Relaxed structures: Al2NP

In Al2NP at 8 GPa, every Al atom was replaced by Ga or In. Each began in the structure of Al2NP, and the atoms and the lattice relaxed at 8 GPa within its symmetry.

Al2NP (R3m), at 8 GPa, relaxed in vdW-DF3-opt2 (Quantum ESPRESSO):
{"group": "R3m", "cell": {"a": 3.384, "c": 17.206}, "sites": [["Al", "3a", 0, 0, 0.0906], ["Al", "3a", 0, 0, 0.6189], ["N", "3a", 0, 0, 0.7283], ["P", "3a", 0, 0, 0.2243]]}

Ga2NP (R3m), at 8 GPa, relaxed in r2SCAN (VASP):
{"group": "R3m", "cell": {"a": 3.447, "c": 17.186}, "sites": [["Ga", "3a", 0, 0, 0.0724], ["Ga", "3a", 0, 0, 0.5492], ["N", "3a", 0, 0, 0.4368], ["P", "3a", 0, 0, 0.9389]]}

Ga2NP (R3m), at 8 GPa, relaxed in PBEsol (VASP):
{"group": "R3m", "cell": {"a": 3.429, "c": 17.198}, "sites": [["Ga", "3a", 0, 0, 0.3836], ["Ga", "3a", 0, 0, 0.9079], ["N", "3a", 0, 0, 0.2718], ["P", "3a", 0, 0, 0.7745]]}

Ga2NP (R3m), at 8 GPa, relaxed in vdW-DF3-opt2 (Quantum ESPRESSO):
{"group": "R3m", "cell": {"a": 3.45, "c": 17.264}, "sites": [["Ga", "3a", 0, 0, 0.4512], ["Ga", "3a", 0, 0, 0.9274], ["N", "3a", 0, 0, 0.5633], ["P", "3a", 0, 0, 0.0608]]}

In2NP (R3m), at 8 GPa, relaxed in r2SCAN (VASP):
{"group": "R3m", "cell": {"a": 3.735, "c": 18.781}, "sites": [["In", "3a", 0, 0, 0.4507], ["In", "3a", 0, 0, 0.928], ["N", "3a", 0, 0, 0.5643], ["P", "3a", 0, 0, 0.0597]]}

In2NP (R3m), at 8 GPa, relaxed in PBEsol (VASP):
{"group": "R3m", "cell": {"a": 3.709, "c": 18.771}, "sites": [["In", "3a", 0, 0, 0.0723], ["In", "3a", 0, 0, 0.5487], ["N", "3a", 0, 0, 0.4356], ["P", "3a", 0, 0, 0.9408]]}

In2NP (R3m), at 8 GPa, relaxed in vdW-DF3-opt2 (Quantum ESPRESSO):
{"group": "R3m", "cell": {"a": 3.727, "c": 18.871}, "sites": [["In", "3a", 0, 0, 0.0926], ["In", "3a", 0, 0, 0.6162], ["N", "3a", 0, 0, 0.7292], ["P", "3a", 0, 0, 0.2241]]}
